Relaxed structures: In3Ga3S2Se4

One point defect at a time was put into In3Ga3S2Se4: S vacancy (site 1 of 2); In-on-Ga antisite (site 1 of 3); Ga vacancy (site 2 of 3). The perfect cell has 36 atoms. Its lattice was held, and the atoms relaxed.

In3Ga3S2Se4 (P3m1), relaxed in rVV10:
{"group": "P3m1", "cell": {"a": 3.916, "c": 24.338}, "sites": [["Ga", "1a", 0, 0, 0.882], ["Ga", "1b", "1/3", "2/3", 0.34], ["Ga", "1c", "2/3", "1/3", 0.6704], ["In", "1a", 0, 0, 0.9913], ["In", "1b", "1/3", "2/3", 0.2305], ["In", "1c", "2/3", "1/3", 0.561], ["S", "1a", 0, 0, 0.3801], ["S", "1b", "1/3", "2/3", 0.7106], ["Se", "1a", 0, 0, 0.1735], ["Se", "1b", "1/3", "2/3", 0.5042], ["Se", "1c", "2/3", "1/3", 0.0485], ["Se", "1c", "2/3", "1/3", 0.8348]]}

A neutral S vacancy (site 1 of 2) in In3Ga3S2Se4 (P3m1), 36-atom cell, relaxed in rVV10:
35
Lattice="-5.8744 -3.3916 0 -5.8744 3.3916 0 0 0 -24.3385" pbc="T T T"
In -7.752 -0.085 -24.127
In -3.837 -0.084 -24.097
In -5.8 3.304 -24.093
Ga -7.749 -0.084 -21.464
Ga -3.838 -0.084 -21.443
Ga -5.796 3.305 -21.44
Se -9.704 1.042 -20.299
Se -5.798 1.043 -20.293
Se -1.879 1.052 -20.298
S -5.781 -1.214 -17.334
S -7.737 2.179 -17.305
S -3.825 2.175 -17.285
Ga -5.79 1.032 -16.334
Ga -1.849 1.049 -16.341
Ga -9.704 1.059 -16.343
In -7.711 -2.313 -13.678
In -5.776 1.016 -13.667
In -9.727 1.063 -13.682
Se -7.745 2.192 -12.307
Se -3.824 2.182 -12.325
Se -5.773 -1.218 -12.224
S -8.092 -0.318 -9.433
S -5.433 1.55 -9.315
Ga -2.166 -0.945 -9.146
Ga -9.633 -1.111 -7.978
Ga -6.489 0.128 -7.806
In -7.799 1.971 -5.942
In -5.881 -1.129 -5.5
In -9.633 -1.21 -5.326
Se -5.955 3.274 -4.387
Se -3.736 -0.22 -4.273
Se -7.748 -0.003 -3.978
Se -1.879 1.033 -1.154
Se -5.782 1.053 -1.159
Se -9.728 1.049 -1.148

A neutral In-on-Ga antisite (site 1 of 3) in In3Ga3S2Se4 (P3m1), 36-atom cell, relaxed in rVV10:
{"group": "P31m", "cell": {"a": 6.783, "c": 24.338}, "sites": [["Ga", "2b", "1/3", "2/3", 0.1185], ["Ga", "3c", 0, 0.3333, 0.3309], ["Ga", "3c", 0, 0.667, 0.6595], ["In", "1a", 0, 0, 0.001], ["In", "1a", 0, 0, 0.116], ["In", "2b", "1/3", "2/3", 0.0089], ["In", "3c", 0, 0.3335, 0.4402], ["In", "3c", 0, 0.667, 0.7688], ["S", "1a", 0, 0, 0.6193], ["S", "2b", "1/3", "2/3", 0.6195], ["S", "3c", 0, 0.6673, 0.2908], ["Se", "1a", 0, 0, 0.826], ["Se", "2b", "1/3", "2/3", 0.8256], ["Se", "3c", 0, 0.3419, 0.9492], ["Se", "3c", 0, 0.3508, 0.1676], ["Se", "3c", 0, 0.6668, 0.4969]]}

A neutral In-on-Ga antisite (site 1 of 3) in In3Ga3S2Se4 (P3m1), 36-atom cell, relaxed in r2SCAN+D3(BJ):
{"group": "P31m", "cell": {"a": 6.62, "c": 24.519}, "sites": [["Ga", "2b", "1/3", "2/3", 0.1173], ["Ga", "3c", 0, 0.3334, 0.3322], ["Ga", "3c", 0, 0.667, 0.6609], ["In", "1a", 0, 0, 0.0024], ["In", "1a", 0, 0, 0.1145], ["In", "2b", "1/3", "2/3", 0.0105], ["In", "3c", 0, 0.3335, 0.4387], ["In", "3c", 0, 0.6671, 0.7674], ["S", "1a", 0, 0, 0.6216], ["S", "2b", "1/3", "2/3", 0.6218], ["S", "3c", 0, 0.6671, 0.293], ["Se", "1a", 0, 0, 0.8235], ["Se", "2b", "1/3", "2/3", 0.8231], ["Se", "3c", 0, 0.3425, 0.952], ["Se", "3c", 0, 0.351, 0.1653], ["Se", "3c", 0, 0.6668, 0.4945]]}

A neutral Ga vacancy (site 2 of 3) in In3Ga3S2Se4 (P3m1), 36-atom cell, spin-polarized, relaxed in rVV10:
{"group": "P31m", "cell": {"a": 6.783, "c": 24.338}, "sites": [["Ga", "2b", "1/3", "2/3", 0.3333], ["Ga", "3c", 0, 0.3333, 0.6551], ["Ga", "3c", 0, 0.6683, 0.1258], ["In", "1a", 0, 0, 0.3871], ["In", "2b", "1/3", "2/3", 0.444], ["In", "3c", 0, 0.3331, 0.7652], ["In", "3c", 0, 0.6671, 0.0159], ["S", "3c", 0, 0.3226, 0.3057], ["S", "3c", 0, 0.6662, 0.6146], ["Se", "1a", 0, 0, 0.1741], ["Se", "1a", 0, 0, 0.9581], ["Se", "2b", "1/3", "2/3", 0.1731], ["Se", "2b", "1/3", "2/3", 0.9584], ["Se", "3c", 0, 0.2809, 0.4793], ["Se", "3c", 0, 0.6665, 0.8226]]}

A neutral Ga vacancy (site 2 of 3) in In3Ga3S2Se4 (P3m1), 36-atom cell, spin-polarized, relaxed in r2SCAN+D3(BJ):
{"group": "P31m", "cell": {"a": 6.62, "c": 24.519}, "sites": [["Ga", "2b", "1/3", "2/3", 0.3346], ["Ga", "3c", 0, 0.3333, 0.6554], ["Ga", "3c", 0, 0.6675, 0.1253], ["In", "1a", 0, 0, 0.3892], ["In", "2b", "1/3", "2/3", 0.4415], ["In", "3c", 0, 0.3331, 0.7625], ["In", "3c", 0, 0.6664, 0.0184], ["S", "3c", 0, 0.318, 0.3095], ["S", "3c", 0, 0.6662, 0.6158], ["Se", "1a", 0, 0, 0.1718], ["Se", "1a", 0, 0, 0.9622], ["Se", "2b", "1/3", "2/3", 0.1716], ["Se", "2b", "1/3", "2/3", 0.9621], ["Se", "3c", 0, 0.2822, 0.4768], ["Se", "3c", 0, 0.6665, 0.8186]]}
